Relaxed structures: PbSiN2

Sheets with different numbers of (0001) layers were taken from layered PbSiN2, stacked as in the bulk. Indices refer to the conventional cell of the ordered crystal (P3m1). Each sheet stands free in vacuum, and its atoms and in-plane lattice relaxed.

A sheet of PbSiN2 (P3m1), 1 layer, relaxed in PBE+D3(BJ):
4
Lattice="3.1259 0 0 -1.563 2.7071 0 0 0 16.5465" pbc="T T F"
Pb 1.563 0.902 6.516
N 0 0 7.836
Si 0 0 9.573
N 1.563 0.902 10.023

A sheet of PbSiN2 (P3m1), 2 layers, relaxed in PBE+D3(BJ):
8
Lattice="3.1235 0 0 -1.5618 2.705 0 0 0 23.6768" pbc="T T F"
Pb 1.562 0.902 6.461
N 0 0 7.787
Si 0 0 9.519
N 1.562 0.902 9.973
Pb 1.562 0.902 13.696
N 0 0 15.02
Si 0 0 16.755
N 1.562 0.902 17.206

A sheet of PbSiN2 (P3m1), 3 layers, relaxed in PBE+D3(BJ):
12
Lattice="3.122 0 0 -1.561 2.7037 0 0 0 30.8071" pbc="T T F"
Pb 1.561 0.901 6.445
N 0 0 7.78
Si 0 0 9.506
N 1.561 0.901 9.976
Pb 1.561 0.901 13.642
N 0 0 14.976
Si 0 0 16.7
N 1.561 0.901 17.171
Pb 1.561 0.901 20.827
N 0 0 22.156
Si 0 0 23.888
N 1.561 0.901 24.34
